Relaxed structures: CrN2

In CrN2, every N atom was replaced by P or As. Each began in the structure of CrN2, and the atoms and the lattice relaxed within its symmetry.

CrN2 (P-6m2), relaxed in r2SCAN (VASP):
{"group": "P-6m2", "cell": {"a": 2.716, "c": 3.69}, "sites": [["Cr", "1a", 0, 0, 0], ["N", "2h", "1/3", "2/3", 0.3179]]}

CrN2 (P-6m2), relaxed in PBEsol (Quantum ESPRESSO):
{"group": "P-6m2", "cell": {"a": 2.684, "c": 3.685}, "sites": [["Cr", "1a", 0, 0, 0], ["N", "2h", "1/3", "2/3", 0.3169]]}

CrN2 (P-6m2), relaxed in LDA (GPAW):
{"group": "P-6m2", "cell": {"a": 2.661, "c": 3.663}, "sites": [["Cr", "1a", 0, 0, 0], ["N", "2h", "1/3", "2/3", 0.3176]]}

CrN2 (P-6m2), relaxed in vdW-DF3-opt1 (Quantum ESPRESSO):
{"group": "P-6m2", "cell": {"a": 2.696, "c": 3.697}, "sites": [["Cr", "1a", 0, 0, 0], ["N", "2h", "1/3", "2/3", 0.3163]]}

CrN2 (P-6m2), relaxed in SCAN (GPAW):
{"group": "P-6m2", "cell": {"a": 2.703, "c": 3.676}, "sites": [["Cr", "1a", 0, 0, 0], ["N", "2h", "1/3", "2/3", 0.3166]]}

CrN2 (P-6m2), relaxed in ωB97X (VASP):
{"group": "P-6m2", "cell": {"a": 2.687, "c": 3.652}, "sites": [["Cr", "1a", 0, 0, 0], ["N", "2h", "1/3", "2/3", 0.3141]]}

CrN2 (P-6m2), relaxed in HSE06 (VASP):
{"group": "P-6m2", "cell": {"a": 2.684, "c": 3.649}, "sites": [["Cr", "1a", 0, 0, 0], ["N", "2h", "1/3", "2/3", 0.3154]]}

CrN2 (P-6m2), relaxed in vdW-DF (SIESTA):
{"group": "P-6m2", "cell": {"a": 2.761, "c": 3.746}, "sites": [["Cr", "1a", 0, 0, 0], ["N", "2h", "1/3", "2/3", 0.3153]]}

CrP2 (P-6m2), relaxed in PBEsol (Quantum ESPRESSO):
{"group": "P-6m2", "cell": {"a": 3.138, "c": 4.906}, "sites": [["Cr", "1a", 0, 0, 0], ["P", "2h", "1/3", "2/3", 0.2784]]}

CrP2 (P-6m2), relaxed in LDA (GPAW):
{"group": "P-6m2", "cell": {"a": 3.119, "c": 4.885}, "sites": [["Cr", "1a", 0, 0, 0], ["P", "2h", "1/3", "2/3", 0.2781]]}

CrP2 (P-6m2), relaxed in vdW-DF3-opt1 (Quantum ESPRESSO):
{"group": "P-6m2", "cell": {"a": 3.164, "c": 4.92}, "sites": [["Cr", "1a", 0, 0, 0], ["P", "2h", "1/3", "2/3", 0.2777]]}

CrP2 (P-6m2), relaxed in SCAN (GPAW):
{"group": "P-6m2", "cell": {"a": 3.189, "c": 4.864}, "sites": [["Cr", "1a", 0, 0, 0], ["P", "2h", "1/3", "2/3", 0.2757]]}

CrP2 (P-6m2), relaxed in HSE06 (VASP):
{"group": "P-6m2", "cell": {"a": 3.138, "c": 4.858}, "sites": [["Cr", "1a", 0, 0, 0], ["P", "2h", "1/3", "2/3", 0.2769]]}

CrP2 (P-6m2), relaxed in vdW-DF (SIESTA):
{"group": "P-6m2", "cell": {"a": 3.27, "c": 4.966}, "sites": [["Cr", "1a", 0, 0, 0], ["P", "2h", "1/3", "2/3", 0.2758]]}

CrAs2 (P-6m2), relaxed in PBEsol (Quantum ESPRESSO):
{"group": "P-6m2", "cell": {"a": 3.297, "c": 5.335}, "sites": [["As", "2h", "1/3", "2/3", 0.2703], ["Cr", "1a", 0, 0, 0]]}

CrAs2 (P-6m2), relaxed in LDA (GPAW):
{"group": "P-6m2", "cell": {"a": 3.266, "c": 5.287}, "sites": [["As", "2h", "1/3", "2/3", 0.2706], ["Cr", "1a", 0, 0, 0]]}

CrAs2 (P-6m2), relaxed in vdW-DF3-opt1 (Quantum ESPRESSO):
{"group": "P-6m2", "cell": {"a": 3.321, "c": 5.358}, "sites": [["As", "2h", "1/3", "2/3", 0.2695], ["Cr", "1a", 0, 0, 0]]}

CrAs2 (P-6m2), relaxed in SCAN (GPAW):
{"group": "P-6m2", "cell": {"a": 3.322, "c": 5.278}, "sites": [["As", "2h", "1/3", "2/3", 0.2685], ["Cr", "1a", 0, 0, 0]]}

CrAs2 (P-6m2), relaxed in ωB97X (VASP):
{"group": "P-6m2", "cell": {"a": 3.271, "c": 5.223}, "sites": [["As", "2h", "1/3", "2/3", 0.2698], ["Cr", "1a", 0, 0, 0]]}

CrAs2 (P-6m2), relaxed in HSE06 (VASP):
{"group": "P-6m2", "cell": {"a": 3.294, "c": 5.254}, "sites": [["As", "2h", "1/3", "2/3", 0.2697], ["Cr", "1a", 0, 0, 0]]}

CrAs2 (P-6m2), relaxed in vdW-DF (SIESTA):
{"group": "P-6m2", "cell": {"a": 3.456, "c": 5.479}, "sites": [["As", "2h", "1/3", "2/3", 0.2656], ["Cr", "1a", 0, 0, 0]]}
